Relaxed structures: Pb3GeSe4

The Pb and Ge atoms of Pb3GeSe4 were arranged in different patterns on the sites that they share. All patterns used one cell of 16 atoms with 8 of these sites, and the atoms and the lattice relaxed.

Pb3GeSe4 (Pm), Pm order, relaxed in r2SCAN+rVV10:
{"group": "Pm", "cell": {"a": 7.036, "b": 4.038, "c": 8.728, "beta": 105.42}, "sites": [["Ge", "1b", 0.3819, 0.5, 0.6648], ["Pb", "1a", 0.1213, 0, 0.3525], ["Pb", "1a", 0.8888, 0, 0.6593], ["Pb", "1b", 0.6135, 0.5, 0.345], ["Se", "1a", 0.3871, 0, 0.1672], ["Se", "1a", 0.5794, 0, 0.8146], ["Se", "1b", 0.1349, 0.5, 0.8279], ["Se", "1b", 0.893, 0.5, 0.1687]]}

Pb3GeSe4 (R-3m), relaxed in rVV10:
{"group": "R-3m", "cell": {"a": 8.305, "c": 24.816}, "sites": [["Ge", "6c", 0, 0, 0.1097], ["Pb", "18h", 0.001, 0.5005, 0.1132], ["Se", "6c", 0, 0, 0.3837], ["Se", "18h", 0.0228, 0.5114, 0.6115]]}

Pb3GeSe4 (C2/m), relaxed in rVV10:
{"group": "C2/m", "cell": {"a": 14.339, "b": 8.325, "c": 9.536, "beta": 119.47}, "sites": [["Ge", "4i", 0.1444, 0.5, 0.6712], ["Pb", "4i", 0.1404, 0, 0.6648], ["Pb", "8j", 0.1114, 0.2551, 0.3418], ["Se", "4i", 0.1332, 0.5, 0.1537], ["Se", "4i", 0.1467, 0, 0.1645], ["Se", "8j", 0.1183, 0.2695, 0.8346]]}
